Relaxed structures: VSnPtS6

Sheets with different numbers of layers were taken from layered VSnPtS6, stacked as in the bulk. Each sheet stands free in vacuum, and its atoms and in-plane lattice relaxed.

A sheet of VSnPtS6 (Cm), 1 layer, spin-polarized, unstable to distortion according to a learned potential, relaxed in rVV10:
9
Lattice="3.5714 0 0 -1.7857 9.2416 0 0 0 15.8779" pbc="T T F"
S 1.786 7.416 6.39
S 1.786 1.134 6.616
S 0 3.876 6.599
Sn 0 6.134 7.761
Pt 0 0.068 7.889
V 1.786 3.005 8.159
S 0 8.321 9.197
S 1.786 5.013 9.332
S 0 1.998 9.401

A sheet of VSnPtS6 (Cm), 2 layers, spin-polarized, relaxed in rVV10:
18
Lattice="3.5672 0 0 -1.7836 9.3617 0 0 0 21.3192" pbc="T T F"
S 1.784 7.501 6.394
S 0 3.996 6.48
S 1.784 1.114 6.595
Sn 0 6.221 7.75
Pt 0 0.047 7.875
V 1.784 3.12 8
S 0 2.071 9.224
S 0 8.431 9.194
S 1.784 5.034 9.3
S 1.784 1.235 12.003
S 1.784 7.194 12.01
S 0 4.241 12.144
Sn 0 0.015 13.417
Pt 1.784 3.197 13.42
V 0 6.29 13.445
S 1.784 5.239 14.737
S 0 2.264 14.774
S 0 8.167 14.901
